Relaxed structures: PtB

In PtB, one B atom in 14 was replaced by Cl or Ga. All runs used one cell of 28 atoms, in which the atoms and the lattice relaxed.

PtB (R-3m), relaxed in r2SCAN+SOC:
{"group": "R-3m", "cell": {"a": 3.076, "c": 16.979}, "sites": [["B", "6c", 0, 0, 0.3618], ["Pt", "6c", 0, 0, 0.2361]]}

Cl substituting for B in PtB (R-3m), 1 in 14, relaxed in r2SCAN:
{"group": "R3", "cell": {"a": 8.48, "c": 16.862}, "sites": [["B", "3a", 0, 0, 0.5162], ["B", "9b", 0.04, 0.2324, 0.4491], ["B", "9b", 0.0483, 0.2335, 0.1778], ["B", "9b", 0.1402, 0.7085, 0.5106], ["B", "9b", 0.1531, 0.7146, 0.784], ["Cl", "3a", 0, 0, 0.6936], ["Pt", "3a", 0, 0, 0.3867], ["Pt", "3a", 0, 0, 0.8994], ["Pt", "9b", 0.0459, 0.2382, 0.0503], ["Pt", "9b", 0.0505, 0.2514, 0.5725], ["Pt", "9b", 0.0941, 0.7221, 0.3822], ["Pt", "9b", 0.1458, 0.7188, 0.9083]]}

Cl substituting for B in PtB (R-3m), 1 in 14, relaxed in PBEsol:
{"group": "R3", "cell": {"a": 8.392, "c": 16.795}, "sites": [["B", "3a", 0, 0, 0.516], ["B", "9b", 0.039, 0.2321, 0.4506], ["B", "9b", 0.0491, 0.2351, 0.177], ["B", "9b", 0.1404, 0.709, 0.5095], ["B", "9b", 0.1523, 0.7135, 0.7841], ["Cl", "3a", 0, 0, 0.6937], ["Pt", "3a", 0, 0, 0.3857], ["Pt", "3a", 0, 0, 0.9003], ["Pt", "9b", 0.0447, 0.2379, 0.0492], ["Pt", "9b", 0.0512, 0.2515, 0.5745], ["Pt", "9b", 0.0956, 0.7237, 0.3814], ["Pt", "9b", 0.1468, 0.7196, 0.9085]]}

Cl substituting for B in PtB (R-3m), 1 in 14, relaxed in r2SCAN+SOC:
{"group": "R3", "cell": {"a": 8.466, "c": 16.836}, "sites": [["B", "3a", 0, 0, 0.3407], ["B", "9b", 0.0419, 0.8066, 0.0134], ["B", "9b", 0.048, 0.8199, 0.7396], ["B", "9b", 0.1407, 0.434, 0.0744], ["B", "9b", 0.1485, 0.433, 0.3465], ["Cl", "3a", 0, 0, 0.1628], ["Pt", "3a", 0, 0, 0.4706], ["Pt", "3a", 0, 0, 0.9576], ["Pt", "9b", 0.0386, 0.6114, 0.8086], ["Pt", "9b", 0.0528, 0.8131, 0.6153], ["Pt", "9b", 0.1314, 0.4144, 0.9509], ["Pt", "9b", 0.1411, 0.4284, 0.474]]}

Cl substituting for B in PtB (R-3m), 1 in 14, relaxed in HSE06:
{"group": "R3", "cell": {"a": 8.38, "c": 16.968}, "sites": [["B", "3a", 0, 0, 0.5148], ["B", "9b", 0.0398, 0.2316, 0.4506], ["B", "9b", 0.0484, 0.2348, 0.1773], ["B", "9b", 0.1401, 0.7083, 0.509], ["B", "9b", 0.1523, 0.7139, 0.7848], ["Cl", "3a", 0, 0, 0.6922], ["Pt", "3a", 0, 0, 0.3864], ["Pt", "3a", 0, 0, 0.8996], ["Pt", "9b", 0.0456, 0.2383, 0.0507], ["Pt", "9b", 0.0519, 0.2511, 0.5732], ["Pt", "9b", 0.0955, 0.7224, 0.3821], ["Pt", "9b", 0.1456, 0.7189, 0.9081]]}

Ga substituting for B in PtB (R-3m), 1 in 14, relaxed in r2SCAN:
{"group": "R3", "cell": {"a": 8.404, "c": 16.76}, "sites": [["B", "3a", 0, 0, 0.3433], ["B", "9b", 0.0377, 0.8126, 0.7435], ["B", "9b", 0.0477, 0.8022, 0.0155], ["B", "9b", 0.1438, 0.429, 0.3495], ["B", "9b", 0.144, 0.4316, 0.0742], ["Ga", "3a", 0, 0, 0.1044], ["Pt", "3a", 0, 0, 0.4737], ["Pt", "3a", 0, 0, 0.9556], ["Pt", "9b", 0.0419, 0.6118, 0.8144], ["Pt", "9b", 0.0504, 0.8132, 0.6182], ["Pt", "9b", 0.1293, 0.4271, 0.477], ["Pt", "9b", 0.1375, 0.4232, 0.9487]]}

Ga substituting for B in PtB (R-3m), 1 in 14, relaxed in PBEsol:
{"group": "R3", "cell": {"a": 8.237, "c": 16.943}, "sites": [["B", "3a", 0, 0, 0.4892], ["B", "9b", 0.0362, 0.8105, 0.8844], ["B", "9b", 0.0478, 0.8009, 0.1602], ["B", "9b", 0.1415, 0.4284, 0.4945], ["B", "9b", 0.1447, 0.431, 0.2152], ["Ga", "3a", 0, 0, 0.2427], ["Pt", "3a", 0, 0, 0.0963], ["Pt", "3a", 0, 0, 0.6182], ["Pt", "9b", 0.0421, 0.6122, 0.9585], ["Pt", "9b", 0.049, 0.8133, 0.7603], ["Pt", "9b", 0.1271, 0.4281, 0.6207], ["Pt", "9b", 0.1384, 0.4238, 0.0908]]}

Ga substituting for B in PtB (R-3m), 1 in 14, relaxed in r2SCAN+SOC:
{"group": "R3", "cell": {"a": 8.322, "c": 16.902}, "sites": [["B", "3a", 0, 0, 0.4879], ["B", "9b", 0.0372, 0.8113, 0.8849], ["B", "9b", 0.0477, 0.8016, 0.1598], ["B", "9b", 0.1427, 0.4294, 0.4939], ["B", "9b", 0.1447, 0.4311, 0.2158], ["Ga", "3a", 0, 0, 0.2442], ["Pt", "3a", 0, 0, 0.0973], ["Pt", "3a", 0, 0, 0.6172], ["Pt", "9b", 0.0425, 0.6122, 0.9579], ["Pt", "9b", 0.0492, 0.8128, 0.7606], ["Pt", "9b", 0.1284, 0.4276, 0.6203], ["Pt", "9b", 0.137, 0.4228, 0.0914]]}

Ga substituting for B in PtB (R-3m), 1 in 14, relaxed in HSE06:
{"group": "R3", "cell": {"a": 8.219, "c": 17.095}, "sites": [["B", "3a", 0, 0, 0.5102], ["B", "9b", 0.0449, 0.2372, 0.1721], ["B", "9b", 0.0477, 0.236, 0.4513], ["B", "9b", 0.1337, 0.7148, 0.5062], ["B", "9b", 0.1423, 0.702, 0.7826], ["Ga", "3a", 0, 0, 0.7588], ["Pt", "3a", 0, 0, 0.3825], ["Pt", "3a", 0, 0, 0.9032], ["Pt", "9b", 0.0316, 0.2381, 0.0468], ["Pt", "9b", 0.0474, 0.2427, 0.5748], ["Pt", "9b", 0.0975, 0.7206, 0.3753], ["Pt", "9b", 0.1452, 0.7142, 0.906]]}
